Relaxed structures: Sn3Si3C4Ge2

In Sn3Si3C4Ge2 at 20 GPa, every Sn atom was replaced by Ta or Pb. Each began in the structure of Sn3Si3C4Ge2, and the atoms and the lattice relaxed at 20 GPa within its symmetry.

Sn3Si3C4Ge2 (P3m1), at 20 GPa, relaxed in PBE (VASP):
{"group": "P3m1", "cell": {"a": 3.173, "c": 19.733}, "sites": [["C", "1b", "1/3", "2/3", 0.6639], ["C", "1b", "1/3", "2/3", 0.9348], ["C", "1c", "2/3", "1/3", 0.089], ["C", "1c", "2/3", "1/3", 0.7843], ["Ge", "1b", "1/3", "2/3", 0.2364], ["Ge", "1c", "2/3", "1/3", 0.4946], ["Si", "1b", "1/3", "2/3", 0.1172], ["Si", "1b", "1/3", "2/3", 0.5707], ["Si", "1c", "2/3", "1/3", 0.693], ["Sn", "1b", "1/3", "2/3", 0.8299], ["Sn", "1c", "2/3", "1/3", 0.3558], ["Sn", "1c", "2/3", "1/3", 0.9804]]}

Ta3Si3C4Ge2 (P3m1), at 20 GPa, relaxed in PBE (VASP):
{"group": "P3m1", "cell": {"a": 3.059, "c": 19.366}, "sites": [["C", "1b", "1/3", "2/3", 0.6569], ["C", "1b", "1/3", "2/3", 0.9392], ["C", "1c", "2/3", "1/3", 0.0985], ["C", "1c", "2/3", "1/3", 0.782], ["Ge", "1b", "1/3", "2/3", 0.2463], ["Ge", "1c", "2/3", "1/3", 0.4782], ["Si", "1b", "1/3", "2/3", 0.1247], ["Si", "1b", "1/3", "2/3", 0.5623], ["Si", "1c", "2/3", "1/3", 0.6885], ["Ta", "1b", "1/3", "2/3", 0.8354], ["Ta", "1c", "2/3", "1/3", 0.3494], ["Ta", "1c", "2/3", "1/3", 0.9885]]}

Pb3Si3C4Ge2 (P3m1), at 20 GPa, relaxed in PBE (VASP):
{"group": "P3m1", "cell": {"a": 3.222, "c": 20.159}, "sites": [["C", "1b", "1/3", "2/3", 0.6599], ["C", "1b", "1/3", "2/3", 0.9328], ["C", "1c", "2/3", "1/3", 0.0952], ["C", "1c", "2/3", "1/3", 0.7765], ["Ge", "1b", "1/3", "2/3", 0.2378], ["Ge", "1c", "2/3", "1/3", 0.4986], ["Pb", "1b", "1/3", "2/3", 0.8271], ["Pb", "1c", "2/3", "1/3", 0.3607], ["Pb", "1c", "2/3", "1/3", 0.9838], ["Si", "1b", "1/3", "2/3", 0.1213], ["Si", "1b", "1/3", "2/3", 0.5687], ["Si", "1c", "2/3", "1/3", 0.6876]]}
